Bi3SbS3 (P21/m)

This crystal was modelled from Bi3SbSe3 (P21/m) by replacing Se by S.

The geometry is from HSE06 (VASP, 450 eV cutoff) under symmetry constraints. Values from r2SCAN (VASP) and the machine-learned potential PET-OMAD-S follow a separate relaxation.

Computing times, on virtual CPUs of a shared Intel Xeon server
Method | k-points | One run
HSE06 (VASP) | 2×3×1 | 5.8 min on 8 CPUs
r2SCAN (VASP) | 3×6×2 | 5.3 min on 4 CPUs
TPSS (VASP) | 3×6×2 | 11 min on 1 CPU
ωB97X (VASP) | 2×3×1 | 6.9 min on 6 CPUs
PET-OMAD-S | n/a | under 1 s on 1 CPU
One run is the wall time to compute the 14-atom cell from scratch, at fixed geometry with those k-points, plus any analysis of its bands, orbitals and charges, which differs between methods. Semilocal runs correct the energies, forces and stresses of HSE06 (VASP) for a coarse k-mesh, and a single run's time leaves them out.

Spin-orbit coupling is left out of the properties listed below, though the crystal holds Bi and Sb. The formation energy's elemental references include the S8 molecule. The HSE06 k-mesh is coarse, which can put its gap about 0.1 eV off.

The crystal is monoclinic (P21/m). Its primitive cell in extended XYZ format, in Å:
14
Lattice="8.9126 0 -0.0521 0 4.1341 0 -0.5992 0 11.959" pbc="T T T"
S 0.317 3.101 10.438
S 7.996 1.034 1.469
S 1.019 3.101 4.263
S 7.295 1.034 7.644
S 4.862 3.101 4.553
S 3.451 1.034 7.354
Sb 4.895 3.101 10.538
Sb 3.418 1.034 1.369
Bi 0.761 3.101 1.704
Bi 7.552 1.034 10.202
Bi 5.416 3.101 1.963
Bi 2.897 1.034 9.944
Bi 5.414 3.101 7.447
Bi 2.9 1.034 4.46

Property | HSE06 | r2SCAN | PET-OMAD-S
Band gap (eV) | 1.08 | 0.86 | n/a
Formation energy (eV/atom) | −0.171 | −0.221 | −0.205
Volume per atom (Å³) | 31.46 | 31.55 | 29.82
Bulk modulus (GPa) | n/a | n/a | 31
Harmonic-mean electron mass (m_e) | n/a | 0.158 | n/a
Harmonic-mean hole mass (m_e) | n/a | 0.35 | n/a

In HSE06 the gap is nearly direct. ωB97X typically makes a semiconductor's gap 4.2 eV too wide. The hybrid ωB97X in the program VASP disagrees on the band gap, giving 4.74 eV. PBEsol in the program VASP disagrees on the harmonic-mean hole mass, giving 0.14 m_e.

At 0 K, PET-OMAD-S finds no imaginary vibration in a supercell of 28 atoms.